Relaxed structures from a DFT study of interstitial Zn in HfSiO4 (I41/amd)

They can include metastable forms and reference structures, such as a clean host or a free molecule. Learned potentials proposed many of the starting structures, and made any amorphous part.

A periodic cell (Hf16O64Si16Zn, charge -1, atomic moments summing to 0.8 μB), relaxed in r2SCAN:
97
Lattice="6.5812 -6.5812 5.9708 6.5812 6.5812 5.9708 -6.5812 -6.5812 5.9708" pbc="T T T"
O -1.249 -1.553 2.577
O 1.183 -1.673 2.704
Si -0.095 -1.618 3.707
Hf 3.309 1.698 3.7
O 3.323 -2.989 4.016
O 3.334 -0.429 4.067
O -0.36 -2.868 4.702
O 0.009 -0.436 4.819
Hf -0.036 -4.957 5.221
Zn 1.958 -2.94 5.288
O -2.074 -4.971 5.647
O 4.559 -4.986 5.641
O 2.067 1.813 5.621
O 4.597 1.991 5.599
O 2.122 -5.015 5.675
O -4.507 -4.936 5.652
Si 3.479 -0.58 5.682
O 4.556 -1.617 6.373
O 2.168 -1.358 6.415
Si 3.373 1.46 6.643
Si -3.29 -4.975 6.721
Si 3.369 -5.004 6.735
Hf -0.031 -1.631 6.726
Hf 6.585 -1.649 6.734
Hf 6.589 4.932 6.714
O 0.007 -6.168 7.131
O 6.623 -6.155 7.122
O -0.062 -3.733 7.127
O 6.593 -3.717 7.137
O 6.571 0.441 7.124
O 6.63 2.877 7.165
O -3.292 -6.179 7.794
O 3.327 -6.205 7.811
O -3.28 -3.735 7.781
O 3.305 -3.743 7.773
O 3.337 2.772 7.773
O 3.287 0.437 8.031
Hf 3.282 -8.338 8.168
Si 0.005 -4.948 8.2
Si 6.598 -4.943 8.2
Si 6.601 1.644 8.22
Hf -3.286 -8.295 8.3
Hf 3.315 -1.661 8.328
O -1.2 -8.24 8.623
O 1.221 -8.232 8.636
O 1.22 -1.691 8.628
O -1.214 -1.649 8.64
O 7.803 -1.633 8.619
O 5.38 -1.657 8.675
O -1.207 -4.946 9.274
O 1.231 -4.936 9.263
O 5.38 -4.947 9.27
O 7.813 -4.937 9.275
O 5.392 1.587 9.304
O 7.818 1.631 9.3
Hf 9.942 1.61 9.612
Si -0.004 -8.228 9.715
Hf 3.306 -4.989 9.69
Si 0.015 -1.647 9.707
Si 6.608 -1.646 9.723
Hf 3.306 1.631 9.713
O 3.296 -9.454 10.099
O 3.3 -7.032 10.118
O 9.841 -2.834 10.05
O 9.872 -0.443 10.106
O 3.295 -2.908 10.156
O 3.279 -0.477 10.21
O 0.01 -9.442 10.791
O -0.033 -7 10.782
O 0.061 -2.852 10.786
O 6.593 -2.865 10.786
O 0.029 -0.427 10.777
O 6.615 -0.44 10.804
Hf 0.025 -11.514 11.19
Si 3.292 -8.246 11.187
Hf -0.002 -4.906 11.186
Hf 6.635 -4.922 11.19
Si 9.873 -1.663 11.177
Si 3.293 -1.702 11.263
O 2.09 -4.984 11.58
O 4.538 -4.991 11.576
O 11.103 -1.67 12.227
O 2.072 -8.245 12.26
O 4.489 -8.219 12.293
O 2.077 -1.696 12.333
O 4.531 -1.692 12.301
O 8.667 -1.676 12.27
Si 3.316 -4.978 12.636
Hf 6.581 -1.657 12.705
O 6.636 -6.143 13.099
O 6.581 -3.715 13.108
O 3.307 -6.183 13.732
O 3.33 -3.762 13.689
Hf 3.291 -8.237 14.171
Si 6.627 -4.932 14.175
O 5.402 -4.976 15.237
O 7.808 -4.905 15.284

A periodic cell (Hf16O64Si16Zn, charge -3, atomic moments summing to 0.7 μB), relaxed in r2SCAN:
97
Lattice="6.5812 -6.5812 5.9708 6.5812 6.5812 5.9708 -6.5812 -6.5812 5.9708" pbc="T T T"
O -1.186 -1.73 2.579
O 1.195 -1.604 2.634
Hf 3.335 1.707 3.68
Si -0.056 -1.903 3.821
O 3.338 -2.959 3.985
O 3.366 -0.417 4.058
O 0.064 -0.486 4.785
Zn 1.8 -2.807 5.05
O -1.195 -2.591 4.98
Hf -0.095 -4.623 5.073
O -2.101 -4.995 5.593
O 4.531 -4.97 5.621
O 2.082 -4.869 5.646
O 2.088 1.782 5.573
O 4.614 1.964 5.583
O -4.53 -4.964 5.66
Si 3.515 -0.627 5.672
O 4.638 -1.625 6.34
O 2.234 -1.451 6.407
Si 3.38 1.421 6.616
Si -3.285 -4.966 6.697
Si 3.324 -4.965 6.706
Hf 6.689 -1.654 6.685
Hf -0.074 -1.608 6.695
Hf 6.622 4.929 6.765
O 6.573 -6.144 7.108
O -0.068 -3.706 7.128
O 6.596 -3.714 7.122
O 6.581 0.427 7.086
O 6.703 2.845 7.104
O 0.022 -6.201 7.194
O 3.313 2.743 7.724
O -3.265 -6.156 7.785
O 3.309 -6.198 7.767
O 3.341 -3.753 7.794
O -3.222 -3.719 7.752
O 3.262 0.415 8.008
Hf 3.32 -8.367 8.171
Si 0.027 -4.944 8.173
Si 6.604 -4.94 8.187
Si 6.619 1.637 8.178
Hf -3.291 -8.276 8.27
Hf 3.337 -1.688 8.31
O -1.186 -8.251 8.617
O 1.246 -8.231 8.601
O 1.246 -1.685 8.633
O 7.808 -1.606 8.592
O -1.206 -1.653 8.698
O 5.393 -1.639 8.665
O 1.259 -4.916 9.245
O 7.838 -4.925 9.234
O 5.361 1.641 9.212
O 7.831 1.56 9.247
O -1.175 -4.923 9.272
O 5.402 -4.945 9.274
Hf 9.914 1.641 9.618
Si 0.032 -8.237 9.68
Hf 3.332 -5.046 9.683
Si 0.048 -1.646 9.716
Si 6.615 -1.589 9.723
Hf 3.274 1.618 9.677
O 3.145 -9.501 10.036
O 3.467 -7.108 10.079
O 9.855 -2.831 10.051
O 9.877 -0.422 10.133
O 3.328 -2.938 10.157
O 3.289 -0.497 10.181
O 0.035 -9.452 10.762
O 0.035 -7.008 10.751
O 0.107 -2.854 10.789
O 6.626 -2.847 10.756
O 0.047 -0.418 10.778
O 6.612 -0.374 10.793
Hf 0.007 -11.522 11.177
Si 3.584 -8.353 11.171
Hf 6.655 -4.96 11.158
Hf 0.024 -4.902 11.157
Si 3.319 -1.714 11.24
Si 9.899 -1.662 11.178
O 2.123 -5.037 11.545
O 4.56 -5.008 11.588
O 2.203 -8.337 12.206
O 11.131 -1.676 12.226
O 2.1 -1.677 12.299
O 4.547 -1.68 12.285
O 8.692 -1.679 12.26
O 4.463 -7.839 12.501
Si 3.323 -4.979 12.634
Hf 6.604 -1.602 12.669
O 6.68 -6.124 13.076
O 6.596 -3.702 13.08
O 3.326 -3.729 13.646
O 3.224 -6.117 13.79
Si 6.619 -4.913 14.149
Hf 3.296 -8.185 14.176
O 5.386 -4.969 15.206
O 7.786 -4.923 15.274
